Relaxed structures: Nb3B4

In Nb3B4, every B atom was replaced by C, P or Ga. Each began in the structure of Nb3B4, and the atoms and the lattice relaxed within its symmetry.

Nb3B4 (Immm), relaxed in optB86b-vdW (VASP):
{"group": "Immm", "cell": {"a": 3.151, "b": 3.313, "c": 14.137}, "sites": [["B", "4i", 0, 0, 0.4357], ["B", "4j", 0, 0.5, 0.1323], ["Nb", "2a", 0, 0, 0], ["Nb", "4j", 0, 0.5, 0.3147]]}

Nb3B4 (Immm), relaxed in OFR2 (VASP):
{"group": "Immm", "cell": {"a": 3.142, "b": 3.288, "c": 14.062}, "sites": [["B", "4i", 0, 0, 0.4357], ["B", "4j", 0, 0.5, 0.1329], ["Nb", "2a", 0, 0, 0], ["Nb", "4j", 0, 0.5, 0.3148]]}

Nb3B4 (Immm), relaxed in vdW-DF (SIESTA):
{"group": "Immm", "cell": {"a": 3.173, "b": 3.341, "c": 14.229}, "sites": [["B", "4i", 0, 0, 0.4358], ["B", "4j", 0, 0.5, 0.1323], ["Nb", "2a", 0, 0, 0], ["Nb", "4j", 0, 0.5, 0.3149]]}

Nb3C4 (Immm), unstable to distortion according to a learned potential, relaxed in PBEsol (our DFT code):
{"group": "Immm", "cell": {"a": 2.931, "b": 3.747, "c": 12.961}, "sites": [["C", "4i", 0, 0, 0.4473], ["C", "4j", 0, 0.5, 0.3474], ["Nb", "2a", 0, 0, 0], ["Nb", "4j", 0, 0.5, 0.1768]]}

Nb3C4 (Immm), unstable to distortion according to a learned potential, relaxed in HSE06 (our DFT code):
{"group": "Immm", "cell": {"a": 2.943, "b": 3.769, "c": 12.913}, "sites": [["C", "4i", 0, 0, 0.4476], ["C", "4j", 0, 0.5, 0.3465], ["Nb", "2a", 0, 0, 0], ["Nb", "4j", 0, 0.5, 0.1763]]}

Nb3P4 (Immm), unstable to distortion according to a learned potential, relaxed in PBEsol (our DFT code):
{"group": "Immm", "cell": {"a": 3.273, "b": 4.459, "c": 14.434}, "sites": [["Nb", "2a", 0, 0, 0], ["Nb", "4j", 0, 0.5, 0.1877], ["P", "4i", 0, 0, 0.4305], ["P", "4j", 0, 0.5, 0.3553]]}

Nb3P4 (Immm), unstable to distortion according to a learned potential, relaxed in optB86b-vdW (VASP):
{"group": "Immm", "cell": {"a": 3.31, "b": 4.544, "c": 14.524}, "sites": [["Nb", "2a", 0, 0, 0], ["Nb", "4j", 0, 0.5, 0.188], ["P", "4i", 0, 0, 0.4307], ["P", "4j", 0, 0.5, 0.3556]]}

Nb3P4 (Immm), unstable to distortion according to a learned potential, relaxed in OFR2 (VASP):
{"group": "Immm", "cell": {"a": 3.298, "b": 4.525, "c": 14.42}, "sites": [["Nb", "2a", 0, 0, 0], ["Nb", "4j", 0, 0.5, 0.1874], ["P", "4i", 0, 0, 0.4304], ["P", "4j", 0, 0.5, 0.3553]]}

Nb3P4 (Immm), unstable to distortion according to a learned potential, relaxed in HSE06 (our DFT code):
{"group": "Immm", "cell": {"a": 3.295, "b": 4.494, "c": 14.35}, "sites": [["Nb", "2a", 0, 0, 0], ["Nb", "4j", 0, 0.5, 0.1867], ["P", "4i", 0, 0, 0.4304], ["P", "4j", 0, 0.5, 0.3554]]}

Nb3P4 (Immm), unstable to distortion according to a learned potential, relaxed in vdW-DF (SIESTA):
{"group": "Immm", "cell": {"a": 3.392, "b": 4.692, "c": 14.579}, "sites": [["Nb", "2a", 0, 0, 0], ["Nb", "4j", 0, 0.5, 0.1878], ["P", "4i", 0, 0, 0.4297], ["P", "4j", 0, 0.5, 0.3562]]}

Nb3Ga4 (Immm), relaxed in r2SCAN (our DFT code):
{"group": "Immm", "cell": {"a": 3.435, "b": 3.887, "c": 17.157}, "sites": [["Ga", "4i", 0, 0, 0.4323], ["Ga", "4j", 0, 0.5, 0.3503], ["Nb", "2a", 0, 0, 0], ["Nb", "4j", 0, 0.5, 0.1962]]}

Nb3Ga4 (Immm), relaxed in HSE06 (our DFT code):
{"group": "Immm", "cell": {"a": 3.417, "b": 3.888, "c": 17.188}, "sites": [["Ga", "4i", 0, 0, 0.4323], ["Ga", "4j", 0, 0.5, 0.3502], ["Nb", "2a", 0, 0, 0], ["Nb", "4j", 0, 0.5, 0.1971]]}

Nb3C4 (Immm), held on the lattice of Nb3B4, relaxed in r2SCAN (our DFT code):
{"group": "Immm", "cell": {"a": 3.145, "b": 3.302, "c": 14.098}, "sites": [["C", "4i", 0, 0, 0.4497], ["C", "4j", 0, 0.5, 0.1845], ["Nb", "2a", 0, 0, 0], ["Nb", "4j", 0, 0.5, 0.3314]]}

Nb3C4 (Immm), held on the lattice of Nb3B4, relaxed in PBEsol (our DFT code):
{"group": "Immm", "cell": {"a": 3.131, "b": 3.278, "c": 14.036}, "sites": [["C", "4i", 0, 0, 0.4489], ["C", "4j", 0, 0.5, 0.1829], ["Nb", "2a", 0, 0, 0], ["Nb", "4j", 0, 0.5, 0.3308]]}

Nb3C4 (Immm), held on the lattice of Nb3B4, relaxed in HSE06 (our DFT code):
{"group": "Immm", "cell": {"a": 3.135, "b": 3.288, "c": 14.019}, "sites": [["C", "4i", 0, 0, 0.4494], ["C", "4j", 0, 0.5, 0.1835], ["Nb", "2a", 0, 0, 0], ["Nb", "4j", 0, 0.5, 0.3308]]}
